Crystal record: Hf2Nb2N3 (Imm2)

Hf2Nb2N3 was modelled from Hf2W2N3 (Imm2; itself made from Hf4N3 by substitution) by replacing W by Nb.

Method
Structure relaxed by r2SCAN in our DFT code. Relaxed separately: PBEsol (our DFT code) and the machine-learned potential MACE-MPA-0.

Computing times, on virtual CPUs of a shared AMD EPYC server
Method | k-points | One run
r2SCAN (our DFT code) | 12×12×12 | 3.8 min on 1 CPU
PBEsol (our DFT code) | 12×12×12 | 2.2 min on 1 CPU
OFR2 (VASP) | 12×12×12 | not given
r2SCAN+SOC (our DFT code) | 12×12×12 | 2.9 min on 4 CPUs
HSE12 (our DFT code) | 10×10×10 | 72 s on 12 CPUs
HSE06 (our DFT code) | 10×10×10 | 1.7 min on 12 CPUs
MACE-MPA-0 | n/a | under 1 s on 1 CPU
One run is the wall time to compute the 7-atom cell from scratch, at fixed geometry with those k-points, plus any analysis of its bands, orbitals and charges, which differs between methods.

The resistivity is only the part that phonons cause in a perfect, ordered crystal, by the Boltzmann equation with harmonic phonons and no thermal expansion. In tests, half of 74 compounds measured 1.1 to 2 times r2SCAN's value, or 1.2 to 2.1 times PBEsol's, in part from their defects. A quarter measured more, carbides often several times as much, and a few about a third less than was computed. Spin-orbit coupling is left out, and can matter with Hf: in tests with Ta, W, Re, Ir and Pt, leaving it out put the resistivity 4 to 36% low. The mean over directions is the inverse of the mean conductivity, and is near a polycrystal's value.

Structure
Orthorhombic, Imm2 (No. 44), with a = 4.447 Å, b = 4.470 Å, c = 8.854 Å
N 2b (0, 1/2, 0.247), 2b (1/2, 0, 0.245), 2a (0, 0, 0.506)
Hf 2b (0, 1/2, 0.499), 2a (0, 0, 0.747)
Nb 2a (0, 0, 0.258), 2b (1/2, 0, 0.498)

Properties
Property | Method and value
Formation energy (eV/atom) | r2SCAN gives −1.387, PBEsol gives −1.402, MACE-MPA-0 gives −1.300
Volume per atom (Å³) | r2SCAN gives 12.57, PBEsol gives 12.34, MACE-MPA-0 gives 12.66
Resistivity from phonons at 300 K (mean over directions), in μΩ cm | r2SCAN gives 49.6, PBEsol gives 38.1
Bulk modulus (GPa) | PBEsol gives 262, MACE-MPA-0 gives 262

It has no band gap in r2SCAN, and the states at the Fermi level are mainly Nb d and Hf d. It has none in HSE12 or HSE06 either.

Stability
At 0 K, r2SCAN finds no imaginary vibration in a supercell of 448 atoms.